Relaxed structures: Ti2HfVN4

Biaxial strain was applied to Ti2HfVN4 in the (0001) plane. Positive strain is tensile. The atoms and the rest of the lattice relaxed, so that the only stress is the imposed one.

Ti2HfVN4 (R3m), relaxed in r2SCAN (VASP):
{"group": "R3m", "cell": {"a": 3.045, "c": 29.407}, "sites": [["Hf", "3a", 0, 0, 0.9984], ["N", "3a", 0, 0, 0.1271], ["N", "3a", 0, 0, 0.3767], ["N", "3a", 0, 0, 0.6212], ["N", "3a", 0, 0, 0.8749], ["Ti", "3a", 0, 0, 0.5017], ["Ti", "3a", 0, 0, 0.7526], ["V", "3a", 0, 0, 0.2475]]}

Ti2HfVN4 (R3m), relaxed in mBEEF (VASP):
{"group": "R3m", "cell": {"a": 3.035, "c": 29.306}, "sites": [["Hf", "3a", 0, 0, 0.9983], ["N", "3a", 0, 0, 0.127], ["N", "3a", 0, 0, 0.3766], ["N", "3a", 0, 0, 0.6214], ["N", "3a", 0, 0, 0.8746], ["Ti", "3a", 0, 0, 0.5016], ["Ti", "3a", 0, 0, 0.7523], ["V", "3a", 0, 0, 0.2482]]}

Ti2HfVN4 (R3m), -3% biaxial strain in the (0001) plane, relaxed in r2SCAN (VASP):
{"group": "R3m", "cell": {"a": 2.954, "c": 30.104}, "sites": [["Hf", "3a", 0, 0, 0.9988], ["N", "3a", 0, 0, 0.1271], ["N", "3a", 0, 0, 0.3775], ["N", "3a", 0, 0, 0.6204], ["N", "3a", 0, 0, 0.8749], ["Ti", "3a", 0, 0, 0.5014], ["Ti", "3a", 0, 0, 0.7524], ["V", "3a", 0, 0, 0.2476]]}

Ti2HfVN4 (R3m), -3% biaxial strain in the (0001) plane, relaxed in PBEsol (VASP):
{"group": "R3m", "cell": {"a": 2.93, "c": 29.961}, "sites": [["Hf", "3a", 0, 0, 0.9988], ["N", "3a", 0, 0, 0.1272], ["N", "3a", 0, 0, 0.3781], ["N", "3a", 0, 0, 0.6196], ["N", "3a", 0, 0, 0.875], ["Ti", "3a", 0, 0, 0.5013], ["Ti", "3a", 0, 0, 0.7525], ["V", "3a", 0, 0, 0.2474]]}

Ti2HfVN4 (R3m), -3% biaxial strain in the (0001) plane, relaxed in mBEEF (VASP):
{"group": "R3m", "cell": {"a": 2.944, "c": 29.993}, "sites": [["Hf", "3a", 0, 0, 0.9988], ["N", "3a", 0, 0, 0.1271], ["N", "3a", 0, 0, 0.3777], ["N", "3a", 0, 0, 0.6205], ["N", "3a", 0, 0, 0.8745], ["Ti", "3a", 0, 0, 0.5016], ["Ti", "3a", 0, 0, 0.7523], ["V", "3a", 0, 0, 0.2475]]}

Ti2HfVN4 (R3m), -1.5% biaxial strain in the (0001) plane, relaxed in r2SCAN (VASP):
{"group": "R3m", "cell": {"a": 3.0, "c": 29.746}, "sites": [["Hf", "3a", 0, 0, 0.0014], ["N", "3a", 0, 0, 0.1251], ["N", "3a", 0, 0, 0.3792], ["N", "3a", 0, 0, 0.6229], ["N", "3a", 0, 0, 0.8729], ["Ti", "3a", 0, 0, 0.2476], ["Ti", "3a", 0, 0, 0.4984], ["V", "3a", 0, 0, 0.7524]]}

Ti2HfVN4 (R3m), -1.5% biaxial strain in the (0001) plane, relaxed in PBEsol (VASP):
{"group": "R3m", "cell": {"a": 2.975, "c": 29.585}, "sites": [["Hf", "3a", 0, 0, 0.9987], ["N", "3a", 0, 0, 0.1272], ["N", "3a", 0, 0, 0.3777], ["N", "3a", 0, 0, 0.6199], ["N", "3a", 0, 0, 0.8751], ["Ti", "3a", 0, 0, 0.5014], ["Ti", "3a", 0, 0, 0.7525], ["V", "3a", 0, 0, 0.2475]]}

Ti2HfVN4 (R3m), -1.5% biaxial strain in the (0001) plane, relaxed in mBEEF (VASP):
{"group": "R3m", "cell": {"a": 2.99, "c": 29.642}, "sites": [["Hf", "3a", 0, 0, 0.0014], ["N", "3a", 0, 0, 0.1255], ["N", "3a", 0, 0, 0.379], ["N", "3a", 0, 0, 0.6229], ["N", "3a", 0, 0, 0.873], ["Ti", "3a", 0, 0, 0.2478], ["Ti", "3a", 0, 0, 0.4984], ["V", "3a", 0, 0, 0.752]]}

Ti2HfVN4 (R3m), +1.5% biaxial strain in the (0001) plane, relaxed in r2SCAN (VASP):
{"group": "R3m", "cell": {"a": 3.091, "c": 29.093}, "sites": [["Hf", "3a", 0, 0, 0.0017], ["N", "3a", 0, 0, 0.1251], ["N", "3a", 0, 0, 0.3785], ["N", "3a", 0, 0, 0.6236], ["N", "3a", 0, 0, 0.8729], ["Ti", "3a", 0, 0, 0.2474], ["Ti", "3a", 0, 0, 0.4981], ["V", "3a", 0, 0, 0.7527]]}

Ti2HfVN4 (R3m), +1.5% biaxial strain in the (0001) plane, relaxed in PBEsol (VASP):
{"group": "R3m", "cell": {"a": 3.066, "c": 28.88}, "sites": [["Hf", "3a", 0, 0, 0.0016], ["N", "3a", 0, 0, 0.1249], ["N", "3a", 0, 0, 0.3794], ["N", "3a", 0, 0, 0.6231], ["N", "3a", 0, 0, 0.8728], ["Ti", "3a", 0, 0, 0.2473], ["Ti", "3a", 0, 0, 0.4983], ["V", "3a", 0, 0, 0.7526]]}

Ti2HfVN4 (R3m), +1.5% biaxial strain in the (0001) plane, relaxed in mBEEF (VASP):
{"group": "R3m", "cell": {"a": 3.081, "c": 29.003}, "sites": [["Hf", "3a", 0, 0, 0.9981], ["N", "3a", 0, 0, 0.1269], ["N", "3a", 0, 0, 0.3763], ["N", "3a", 0, 0, 0.6217], ["N", "3a", 0, 0, 0.8745], ["Ti", "3a", 0, 0, 0.5017], ["Ti", "3a", 0, 0, 0.7525], ["V", "3a", 0, 0, 0.2482]]}

Ti2HfVN4 (R3m), +3% biaxial strain in the (0001) plane, relaxed in r2SCAN (VASP):
{"group": "R3m", "cell": {"a": 3.137, "c": 28.8}, "sites": [["Hf", "3a", 0, 0, 0.9981], ["N", "3a", 0, 0, 0.127], ["N", "3a", 0, 0, 0.3761], ["N", "3a", 0, 0, 0.6218], ["N", "3a", 0, 0, 0.8749], ["Ti", "3a", 0, 0, 0.5022], ["Ti", "3a", 0, 0, 0.7528], ["V", "3a", 0, 0, 0.2471]]}

Ti2HfVN4 (R3m), +3% biaxial strain in the (0001) plane, relaxed in PBEsol (VASP):
{"group": "R3m", "cell": {"a": 3.111, "c": 28.56}, "sites": [["Hf", "3a", 0, 0, 0.9983], ["N", "3a", 0, 0, 0.1272], ["N", "3a", 0, 0, 0.3767], ["N", "3a", 0, 0, 0.6209], ["N", "3a", 0, 0, 0.8752], ["Ti", "3a", 0, 0, 0.5018], ["Ti", "3a", 0, 0, 0.7528], ["V", "3a", 0, 0, 0.2472]]}

Ti2HfVN4 (R3m), +3% biaxial strain in the (0001) plane, relaxed in mBEEF (VASP):
{"group": "R3m", "cell": {"a": 3.126, "c": 28.726}, "sites": [["Hf", "3a", 0, 0, 0.0019], ["N", "3a", 0, 0, 0.1253], ["N", "3a", 0, 0, 0.3779], ["N", "3a", 0, 0, 0.6238], ["N", "3a", 0, 0, 0.8731], ["Ti", "3a", 0, 0, 0.2477], ["Ti", "3a", 0, 0, 0.4979], ["V", "3a", 0, 0, 0.7523]]}

Ti2HfVN4 (R3m), +3% biaxial strain in the (0001) plane, other dimensions held, relaxed in r2SCAN (VASP):
{"group": "R3m", "cell": {"a": 3.137, "c": 29.408}, "sites": [["Hf", "3a", 0, 0, 0.9982], ["N", "3a", 0, 0, 0.127], ["N", "3a", 0, 0, 0.3759], ["N", "3a", 0, 0, 0.6221], ["N", "3a", 0, 0, 0.8749], ["Ti", "3a", 0, 0, 0.5022], ["Ti", "3a", 0, 0, 0.7526], ["V", "3a", 0, 0, 0.2471]]}

Ti2HfVN4 (R3m), +3% biaxial strain in the (0001) plane, other dimensions held, relaxed in PBEsol (VASP):
{"group": "R3m", "cell": {"a": 3.111, "c": 29.223}, "sites": [["Hf", "3a", 0, 0, 0.9983], ["N", "3a", 0, 0, 0.1272], ["N", "3a", 0, 0, 0.3765], ["N", "3a", 0, 0, 0.6211], ["N", "3a", 0, 0, 0.8751], ["Ti", "3a", 0, 0, 0.5018], ["Ti", "3a", 0, 0, 0.7527], ["V", "3a", 0, 0, 0.2473]]}

Ti2HfVN4 (R3m), +3% biaxial strain in the (0001) plane, other dimensions held, relaxed in mBEEF (VASP):
{"group": "R3m", "cell": {"a": 3.126, "c": 29.31}, "sites": [["Hf", "3a", 0, 0, 0.002], ["N", "3a", 0, 0, 0.1254], ["N", "3a", 0, 0, 0.3777], ["N", "3a", 0, 0, 0.6242], ["N", "3a", 0, 0, 0.8732], ["Ti", "3a", 0, 0, 0.2476], ["Ti", "3a", 0, 0, 0.4983], ["V", "3a", 0, 0, 0.7517]]}
